Relaxed structures: HfFe2

In HfFe2, one Hf atom in 12 was replaced by Sc, Ti or Nb. All runs used one cell of 36 atoms, in which the atoms and the lattice relaxed.

HfFe2 (P63/mmc), spin-polarized, relaxed in PBEsol:
{"group": "P6_3/mmc", "cell": {"a": 4.861, "c": 7.922}, "sites": [["Fe", "2a", 0, 0, 0], ["Fe", "6h", 0.1678, 0.3356, 0.25], ["Hf", "4f", "1/3", "2/3", 0.5626]]}

Sc substituting for Hf in HfFe2 (P63/mmc), 1 in 12, spin-polarized, relaxed in PBEsol:
{"group": "P31m", "cell": {"a": 8.419, "c": 7.921}, "sites": [["Fe", "3c", 0, 0.1654, 0.2513], ["Fe", "3c", 0, 0.3335, 0.5001], ["Fe", "3c", 0, 0.3347, 0], ["Fe", "3c", 0, 0.5014, 0.7499], ["Fe", "6d", 0.1662, 0.8318, 0.7496], ["Fe", "6d", 0.1675, 0.5014, 0.2498], ["Hf", "1a", 0, 0, 0.5662], ["Hf", "2b", "1/3", "2/3", 0.5621], ["Hf", "2b", "1/3", "2/3", 0.938], ["Hf", "3c", 0, 0.6671, 0.437], ["Hf", "3c", 0, 0.6698, 0.0616], ["Sc", "1a", 0, 0, 0.9374]]}

Ti substituting for Hf in HfFe2 (P63/mmc), 1 in 12, spin-polarized, relaxed in PBEsol (doubtful):
{"group": "P31m", "cell": {"a": 8.395, "c": 7.904}, "sites": [["Fe", "3c", 0, 0.4988, 0.2496], ["Fe", "3c", 0, 0.6669, 0.4999], ["Fe", "3c", 0, 0.6679, 0.0003], ["Fe", "3c", 0, 0.8356, 0.7512], ["Fe", "6d", 0.1648, 0.3316, 0.2489], ["Fe", "6d", 0.1672, 0.666, 0.7506], ["Hf", "1a", 0, 0, 0.4315], ["Hf", "2b", "1/3", "2/3", 0.0619], ["Hf", "2b", "1/3", "2/3", 0.4371], ["Hf", "3c", 0, 0.3282, 0.9394], ["Hf", "3c", 0, 0.3325, 0.5633], ["Ti", "1a", 0, 0, 0.0625]]}

Nb substituting for Hf in HfFe2 (P63/mmc), 1 in 12, spin-polarized, relaxed in PBEsol:
{"group": "P31m", "cell": {"a": 8.398, "c": 7.914}, "sites": [["Fe", "3c", 0, 0.4985, 0.2495], ["Fe", "3c", 0, 0.6667, 0.4997], ["Fe", "3c", 0, 0.6676, 0.0001], ["Fe", "3c", 0, 0.8352, 0.7509], ["Fe", "6d", 0.1652, 0.3319, 0.2491], ["Fe", "6d", 0.1673, 0.6663, 0.7505], ["Hf", "1a", 0, 0, 0.4349], ["Hf", "2b", "1/3", "2/3", 0.0626], ["Hf", "2b", "1/3", "2/3", 0.4371], ["Hf", "3c", 0, 0.3305, 0.9384], ["Hf", "3c", 0, 0.333, 0.563], ["Nb", "1a", 0, 0, 0.0635]]}
